Relaxed structures: YbOCl

Hydrostatic pressure was applied to YbOCl. The atoms and the lattice relaxed at each pressure.

YbOCl (R-3m), relaxed in r2SCAN+D3(BJ) (our DFT code) (doubtful: two programs disagree under rVV10):
{"group": "R-3m", "cell": {"a": 3.723, "c": 27.379}, "sites": [["Cl", "6c", 0, 0, 0.3862], ["O", "6c", 0, 0, 0.1972], ["Yb", "6c", 0, 0, 0.1151]]}

YbOCl (R-3m), relaxed in rVV10 (our DFT code) (doubtful: two programs disagree under rVV10):
{"group": "R-3m", "cell": {"a": 3.77, "c": 27.407}, "sites": [["Cl", "6c", 0, 0, 0.3844], ["O", "6c", 0, 0, 0.1979], ["Yb", "6c", 0, 0, 0.1142]]}

YbOCl (R-3m), relaxed in LDA (VASP):
{"group": "R-3m", "cell": {"a": 3.641, "c": 27.014}, "sites": [["Cl", "6c", 0, 0, 0.3866], ["O", "6c", 0, 0, 0.197], ["Yb", "6c", 0, 0, 0.1157]]}

YbOCl (R-3m), relaxed in HSE06+D3(BJ) (our DFT code):
{"group": "R-3m", "cell": {"a": 3.722, "c": 26.902}, "sites": [["Cl", "6c", 0, 0, 0.385], ["O", "6c", 0, 0, 0.1973], ["Yb", "6c", 0, 0, 0.114]]}

YbOCl (R-3m), at 2 GPa, relaxed in r2SCAN+D3(BJ) (our DFT code):
{"group": "R-3m", "cell": {"a": 3.697, "c": 26.661}, "sites": [["Cl", "6c", 0, 0, 0.3834], ["O", "6c", 0, 0, 0.198], ["Yb", "6c", 0, 0, 0.1137]]}

YbOCl (R-3m), at 2 GPa, relaxed in rVV10 (our DFT code):
{"group": "R-3m", "cell": {"a": 3.742, "c": 26.761}, "sites": [["Cl", "6c", 0, 0, 0.3819], ["O", "6c", 0, 0, 0.1985], ["Yb", "6c", 0, 0, 0.113]]}

YbOCl (R-3m), at 2 GPa, relaxed in LDA (VASP):
{"group": "R-3m", "cell": {"a": 3.622, "c": 26.272}, "sites": [["Cl", "6c", 0, 0, 0.3836], ["O", "6c", 0, 0, 0.1978], ["Yb", "6c", 0, 0, 0.1143]]}

YbOCl (R-3m), at 2 GPa, relaxed in HSE06+D3(BJ) (our DFT code):
{"group": "R-3m", "cell": {"a": 3.696, "c": 26.302}, "sites": [["Cl", "6c", 0, 0, 0.3828], ["O", "6c", 0, 0, 0.198], ["Yb", "6c", 0, 0, 0.1129]]}

YbOCl (R-3m), at 4 GPa, relaxed in r2SCAN+D3(BJ) (our DFT code):
{"group": "R-3m", "cell": {"a": 3.673, "c": 26.229}, "sites": [["Cl", "6c", 0, 0, 0.3819], ["O", "6c", 0, 0, 0.1984], ["Yb", "6c", 0, 0, 0.1129]]}

YbOCl (R-3m), at 4 GPa, relaxed in rVV10 (our DFT code):
{"group": "R-3m", "cell": {"a": 3.718, "c": 26.35}, "sites": [["Cl", "6c", 0, 0, 0.3805], ["O", "6c", 0, 0, 0.1989], ["Yb", "6c", 0, 0, 0.1123]]}

YbOCl (R-3m), at 4 GPa, relaxed in LDA (VASP):
{"group": "R-3m", "cell": {"a": 3.604, "c": 25.844}, "sites": [["Cl", "6c", 0, 0, 0.3821], ["O", "6c", 0, 0, 0.1982], ["Yb", "6c", 0, 0, 0.1135]]}

YbOCl (R-3m), at 4 GPa, relaxed in HSE06+D3(BJ) (our DFT code):
{"group": "R-3m", "cell": {"a": 3.674, "c": 25.906}, "sites": [["Cl", "6c", 0, 0, 0.3814], ["O", "6c", 0, 0, 0.1984], ["Yb", "6c", 0, 0, 0.1122]]}

YbOCl (R-3m), at 6 GPa, relaxed in r2SCAN+D3(BJ) (our DFT code):
{"group": "R-3m", "cell": {"a": 3.653, "c": 25.91}, "sites": [["Cl", "6c", 0, 0, 0.3808], ["O", "6c", 0, 0, 0.1987], ["Yb", "6c", 0, 0, 0.1124]]}

YbOCl (R-3m), at 6 GPa, relaxed in rVV10 (our DFT code):
{"group": "R-3m", "cell": {"a": 3.696, "c": 26.039}, "sites": [["Cl", "6c", 0, 0, 0.3795], ["O", "6c", 0, 0, 0.1992], ["Yb", "6c", 0, 0, 0.1117]]}

YbOCl (R-3m), at 6 GPa, relaxed in LDA (VASP):
{"group": "R-3m", "cell": {"a": 3.588, "c": 25.53}, "sites": [["Cl", "6c", 0, 0, 0.3809], ["O", "6c", 0, 0, 0.1985], ["Yb", "6c", 0, 0, 0.1129]]}

YbOCl (R-3m), at 6 GPa, relaxed in HSE06+D3(BJ) (our DFT code):
{"group": "R-3m", "cell": {"a": 3.654, "c": 25.603}, "sites": [["Cl", "6c", 0, 0, 0.3803], ["O", "6c", 0, 0, 0.1987], ["Yb", "6c", 0, 0, 0.1116]]}
